Computed properties of Cu2NiSn (F-43m)

The starting structure is that of Cu3Sn (Fm-3m), with 1/3 of the Cu replaced by Ni in one ordered arrangement.

PBEsol: plane-wave DFT (GPAW), gave the structure
PET-OMat-S: machine-learned potential, relaxed for itself
PBE: plane-wave DFT (VASP), relaxed for itself

Computing times, on virtual CPUs of a shared server
Method | k-points | One run
PBEsol (GPAW) | 10×10×10 | 54 s on 2 CPUs
PBE (VASP) | 10×10×10 | not given
r2SCAN (VASP) | 10×10×10 | not given
PET-OMat-S | n/a | under 1 s on 1 CPU
One run is the wall time to compute the 4-atom cell from scratch, at fixed geometry with those k-points, plus any analysis of its bands, orbitals and charges, which differs between methods.

A machine-learned potential finds that this structure, once disturbed, distorts and gains at least 25 meV per atom. The density of states is a broadened average over interpolated bands, and can be 20% or more from the value at the Fermi level itself. The properties listed below are for a state with no moment on Ni. The Fermi velocity is from interpolated bands, which at times puts it 10 to 20% too low.

The crystal is cubic, F-43m (No. 216), with a = 5.970 Å. Its sites are Ni 4d (1/4, 1/4, 3/4); Cu 4b (0, 0, 1/2), 4c (1/4, 1/4, 1/4); Sn 4a (0, 0, 0).

Property | PBEsol | PET-OMat-S | PBE
Formation energy (eV/atom) | −0.079 | −0.044 | −0.044
Volume per atom (Å³) | 13.30 | 13.84 | 13.98
Bulk modulus (GPa) | n/a | 128 | n/a
Density of states at E_F (states/eV per atom) | 0.37 | n/a | 0.39
Shear modulus (GPa) | n/a | 27 | n/a
Highest phonon at Γ (cm⁻¹) | n/a | 200 | n/a
Mean Fermi velocity (10⁵ m/s) | 8.7 | n/a | 8.5

It has no band gap in PBEsol.

The measured formation enthalpy is −0.1461 eV/atom at 298 K (Schmetterer et al., 2014; on samples of about this composition whose sites are disordered; it is an enthalpy at finite temperature), while PBEsol gives −0.079 eV/atom.

At 0 K, local-orbital PBE in the program SIESTA finds no imaginary vibration at the zone centre, though PET-OMat-S finds it unstable, with imaginary vibration in a supercell of 32 atoms (down to 31i cm⁻¹).